Tetragonal Ba2Hf2S5O from first principles

Ba2Hf2S5O was modelled from BaTiO3 (Amm2) by replacing Ti by Hf, then replacing 83.3% of the O by S in an ordered pattern.

Structure relaxed by PBEsol in the program Quantum ESPRESSO. Relaxed separately: the machine-learned potential MACE-MPA-0.

Computing times, on virtual CPUs of a shared server
Method | k-points | One run
PBEsol (Quantum ESPRESSO) | 6×6×6 | 2.9 min on 4 CPUs
MACE-MPA-0 | n/a | under 1 s on 1 CPU
One run is the wall time to compute the 10-atom cell from scratch, at fixed geometry with those k-points, plus any analysis of its bands, orbitals and charges, which differs between methods.

A machine-learned potential finds that this structure, once disturbed, distorts and gains at least 16 meV per atom. The formation energy's elemental references include the S8 molecule.

Method | Formation energy (eV/atom) | Volume per atom (Å³) | Bulk modulus (GPa)
PBEsol | −2.139 | 22.49 | n/a
MACE-MPA-0 | −2.084 | 22.99 | 76

It has no band gap in PBEsol.

At 0 K, MACE-MPA-0 finds it unstable, with imaginary vibration at the zone centre (down to 95i cm⁻¹).

The crystal is tetragonal (I4/mmm). Its primitive cell in extended XYZ format, in Å:
10
Lattice="3.1716 -5.0071 -3.1716 -3.1716 -5.0071 3.1717 -0.3689 0 -6.7122" pbc="T T T"
O 1.389 -2.524 -4.929
S -1.783 -2.524 -1.757
S -0.197 -0.02 -3.343
S -0.197 -5.027 -3.343
S -1.599 -2.524 1.599
S 1.573 -2.524 -1.573
Hf -0.044 -2.524 -3.496
Hf -0.35 -7.531 -3.19
Ba -0.013 -0.02 0.013
Ba -0.013 -5.027 0.013

Hf has 1 O at 2.03 and 5 S at 2.46 to 2.51 Å.